Relaxed structures: TaCoCu

Shear strain was applied to TaCoCu between [001] and [010]. The strain is the decrease of the right angle between them, in hundredths of a radian. Indices refer to the conventional cell of the ordered crystal (Cmcm). On the hexagonal axes of the simpler crystal in which Co and Cu aren't told apart, [001] is of the type <0001> and [010] is of the type <10-10>. Only the atoms relaxed in the strained cells.

TaCoCu (Cmcm), +1.5% shear strain between [001] and [010], spin-polarized, relaxed in PBEsol (VASP):
{"group": "C2/m", "cell": {"a": 8.291, "b": 4.704, "c": 7.829, "beta": 90.86}, "sites": [["Co", "2a", 0, 0, 0], ["Co", "2c", 0, 0, 0.5], ["Co", "4i", 0.1689, 0, 0.2515], ["Cu", "8j", 0.0829, 0.2529, 0.7506], ["Ta", "4i", 0.1668, 0.5, 0.4442], ["Ta", "4i", 0.1669, 0.5, 0.0573]]}

TaCoCu (Cmcm), +3% shear strain between [001] and [010], spin-polarized, relaxed in PBEsol (VASP):
{"group": "C2/m", "cell": {"a": 8.292, "b": 4.704, "c": 7.83, "beta": 91.72}, "sites": [["Co", "2a", 0, 0, 0], ["Co", "2c", 0, 0, 0.5], ["Co", "4i", 0.1688, 0, 0.253], ["Cu", "8j", 0.083, 0.253, 0.7511], ["Ta", "4i", 0.1666, 0.5, 0.4449], ["Ta", "4i", 0.1669, 0.5, 0.0582]]}

TaCoCu (Cmcm), +4.5% shear strain between [001] and [010], spin-polarized, relaxed in PBEsol (VASP):
{"group": "C2/m", "cell": {"a": 8.293, "b": 4.704, "c": 7.831, "beta": 92.58}, "sites": [["Co", "2a", 0, 0, 0], ["Co", "2c", 0, 0, 0.5], ["Co", "4i", 0.1686, 0, 0.2543], ["Cu", "8j", 0.0832, 0.2531, 0.7517], ["Ta", "4i", 0.1665, 0.5, 0.4455], ["Ta", "4i", 0.1667, 0.5, 0.0592]]}
